Relaxed structures: SnSe

Biaxial strain was applied to SnSe in the (111) plane. Positive strain is tensile. The atoms and the rest of the lattice relaxed, so that the only stress is the imposed one.

SnSe (Fm-3m), relaxed in PBEsol (VASP):
{"group": "Fm-3m", "cell": {"a": 5.947}, "sites": [["Se", "4b", 0, 0, 0.5], ["Sn", "4a", 0, 0, 0]]}

SnSe (Fm-3m), relaxed in WC (GPAW):
{"group": "Fm-3m", "cell": {"a": 5.942}, "sites": [["Se", "4b", 0, 0, 0.5], ["Sn", "4a", 0, 0, 0]]}

SnSe (Fm-3m), relaxed in rMS-RPBEl (VASP):
{"group": "Fm-3m", "cell": {"a": 6.027}, "sites": [["Se", "4b", 0, 0, 0.5], ["Sn", "4a", 0, 0, 0]]}

SnSe (Fm-3m), relaxed in revM06 (VASP):
{"group": "Fm-3m", "cell": {"a": 6.026}, "sites": [["Se", "4b", 0, 0, 0.5], ["Sn", "4a", 0, 0, 0]]}

SnSe (Fm-3m), relaxed in AM05 (SIESTA):
{"group": "Fm-3m", "cell": {"a": 5.996}, "sites": [["Se", "4b", 0, 0, 0.5], ["Sn", "4a", 0, 0, 0]]}

SnSe (Fm-3m), +0.75% biaxial strain in the (111) plane, relaxed in PBEsol (VASP):
{"group": "R-3m", "cell": {"a": 4.237, "c": 10.217}, "sites": [["Se", "3b", 0, 0, 0.5], ["Sn", "3a", 0, 0, 0]]}

SnSe (Fm-3m), +0.75% biaxial strain in the (111) plane, relaxed in WC (GPAW):
{"group": "R-3m", "cell": {"a": 4.233, "c": 10.207}, "sites": [["Se", "3b", 0, 0, 0.5], ["Sn", "3a", 0, 0, 0]]}

SnSe (Fm-3m), +0.75% biaxial strain in the (111) plane, relaxed in r2SCAN (GPAW):
{"group": "R-3m", "cell": {"a": 4.28, "c": 10.326}, "sites": [["Se", "3b", 0, 0, 0.5], ["Sn", "3a", 0, 0, 0]]}

SnSe (Fm-3m), +0.75% biaxial strain in the (111) plane, relaxed in rMS-RPBEl (VASP):
{"group": "R-3m", "cell": {"a": 4.294, "c": 10.365}, "sites": [["Se", "3b", 0, 0, 0.5], ["Sn", "3a", 0, 0, 0]]}

SnSe (Fm-3m), +0.75% biaxial strain in the (111) plane, relaxed in revM06 (VASP):
{"group": "R-3m", "cell": {"a": 4.293, "c": 10.346}, "sites": [["Se", "3b", 0, 0, 0.5], ["Sn", "3a", 0, 0, 0]]}

SnSe (Fm-3m), +0.75% biaxial strain in the (111) plane, relaxed in HSE06 (VASP):
{"group": "R-3m", "cell": {"a": 4.275, "c": 10.315}, "sites": [["Se", "3b", 0, 0, 0.5], ["Sn", "3a", 0, 0, 0]]}

SnSe (Fm-3m), +0.75% biaxial strain in the (111) plane, relaxed in AM05 (SIESTA):
{"group": "R-3m", "cell": {"a": 4.272, "c": 10.309}, "sites": [["Se", "3b", 0, 0, 0.5], ["Sn", "3a", 0, 0, 0]]}

SnSe (Fm-3m), +1.5% biaxial strain in the (111) plane, relaxed in PBEsol (VASP):
{"group": "R-3m", "cell": {"a": 4.268, "c": 10.134}, "sites": [["Se", "3b", 0, 0, 0.5], ["Sn", "3a", 0, 0, 0]]}

SnSe (Fm-3m), +1.5% biaxial strain in the (111) plane, relaxed in WC (GPAW):
{"group": "R-3m", "cell": {"a": 4.265, "c": 10.123}, "sites": [["Se", "3b", 0, 0, 0.5], ["Sn", "3a", 0, 0, 0]]}

SnSe (Fm-3m), +1.5% biaxial strain in the (111) plane, relaxed in r2SCAN (GPAW):
{"group": "R-3m", "cell": {"a": 4.312, "c": 10.246}, "sites": [["Se", "3b", 0, 0, 0.5], ["Sn", "3a", 0, 0, 0]]}

SnSe (Fm-3m), +1.5% biaxial strain in the (111) plane, relaxed in rMS-RPBEl (VASP):
{"group": "R-3m", "cell": {"a": 4.326, "c": 10.288}, "sites": [["Se", "3b", 0, 0, 0.5], ["Sn", "3a", 0, 0, 0]]}

SnSe (Fm-3m), +1.5% biaxial strain in the (111) plane, relaxed in revM06 (VASP):
{"group": "R-3m", "cell": {"a": 4.324, "c": 10.254}, "sites": [["Se", "3b", 0, 0, 0.5], ["Sn", "3a", 0, 0, 0]]}

SnSe (Fm-3m), +1.5% biaxial strain in the (111) plane, relaxed in HSE06 (VASP):
{"group": "R-3m", "cell": {"a": 4.307, "c": 10.233}, "sites": [["Se", "3b", 0, 0, 0.5], ["Sn", "3a", 0, 0, 0]]}

SnSe (Fm-3m), +1.5% biaxial strain in the (111) plane, relaxed in AM05 (SIESTA):
{"group": "R-3m", "cell": {"a": 4.303, "c": 10.229}, "sites": [["Se", "3b", 0, 0, 0.5], ["Sn", "3a", 0, 0, 0]]}

SnSe (Fm-3m), +2.25% biaxial strain in the (111) plane, relaxed in PBEsol (VASP):
{"group": "R-3m", "cell": {"a": 4.3, "c": 10.05}, "sites": [["Se", "3b", 0, 0, 0.5], ["Sn", "3a", 0, 0, 0]]}

SnSe (Fm-3m), +2.25% biaxial strain in the (111) plane, relaxed in WC (GPAW):
{"group": "R-3m", "cell": {"a": 4.296, "c": 10.038}, "sites": [["Se", "3b", 0, 0, 0.5], ["Sn", "3a", 0, 0, 0]]}

SnSe (Fm-3m), +2.25% biaxial strain in the (111) plane, relaxed in r2SCAN (GPAW):
{"group": "R-3m", "cell": {"a": 4.344, "c": 10.167}, "sites": [["Se", "3b", 0, 0, 0.5], ["Sn", "3a", 0, 0, 0]]}

SnSe (Fm-3m), +2.25% biaxial strain in the (111) plane, relaxed in rMS-RPBEl (VASP):
{"group": "R-3m", "cell": {"a": 4.358, "c": 10.208}, "sites": [["Se", "3b", 0, 0, 0.5], ["Sn", "3a", 0, 0, 0]]}

SnSe (Fm-3m), +2.25% biaxial strain in the (111) plane, relaxed in revM06 (VASP):
{"group": "R-3m", "cell": {"a": 4.356, "c": 10.162}, "sites": [["Se", "3b", 0, 0, 0.5], ["Sn", "3a", 0, 0, 0]]}

SnSe (Fm-3m), +2.25% biaxial strain in the (111) plane, relaxed in HSE06 (VASP):
{"group": "R-3m", "cell": {"a": 4.339, "c": 10.152}, "sites": [["Se", "3b", 0, 0, 0.5], ["Sn", "3a", 0, 0, 0]]}

SnSe (Fm-3m), +2.25% biaxial strain in the (111) plane, relaxed in AM05 (SIESTA):
{"group": "R-3m", "cell": {"a": 4.335, "c": 10.149}, "sites": [["Se", "3b", 0, 0, 0.5], ["Sn", "3a", 0, 0, 0]]}

SnSe (Fm-3m), +2.25% biaxial strain in the (111) plane, other dimensions held, relaxed in PBEsol (VASP):
{"group": "R-3m", "cell": {"a": 4.3, "c": 10.301}, "sites": [["Se", "3b", 0, 0, 0.5], ["Sn", "3a", 0, 0, 0]]}

SnSe (Fm-3m), +2.25% biaxial strain in the (111) plane, other dimensions held, relaxed in WC (GPAW):
{"group": "R-3m", "cell": {"a": 4.296, "c": 10.292}, "sites": [["Se", "3b", 0, 0, 0.5], ["Sn", "3a", 0, 0, 0]]}

SnSe (Fm-3m), +2.25% biaxial strain in the (111) plane, other dimensions held, relaxed in r2SCAN (GPAW):
{"group": "R-3m", "cell": {"a": 4.344, "c": 10.406}, "sites": [["Se", "3b", 0, 0, 0.5], ["Sn", "3a", 0, 0, 0]]}

SnSe (Fm-3m), +2.25% biaxial strain in the (111) plane, other dimensions held, relaxed in rMS-RPBEl (VASP):
{"group": "R-3m", "cell": {"a": 4.358, "c": 10.439}, "sites": [["Se", "3b", 0, 0, 0.5], ["Sn", "3a", 0, 0, 0]]}

SnSe (Fm-3m), +2.25% biaxial strain in the (111) plane, other dimensions held, relaxed in revM06 (VASP):
{"group": "R-3m", "cell": {"a": 4.356, "c": 10.436}, "sites": [["Se", "3b", 0, 0, 0.5], ["Sn", "3a", 0, 0, 0]]}

SnSe (Fm-3m), +2.25% biaxial strain in the (111) plane, other dimensions held, relaxed in HSE06 (VASP):
{"group": "R-3m", "cell": {"a": 4.339, "c": 10.394}, "sites": [["Se", "3b", 0, 0, 0.5], ["Sn", "3a", 0, 0, 0]]}

SnSe (Fm-3m), +2.25% biaxial strain in the (111) plane, other dimensions held, relaxed in AM05 (SIESTA):
{"group": "R-3m", "cell": {"a": 4.335, "c": 10.385}, "sites": [["Se", "3b", 0, 0, 0.5], ["Sn", "3a", 0, 0, 0]]}
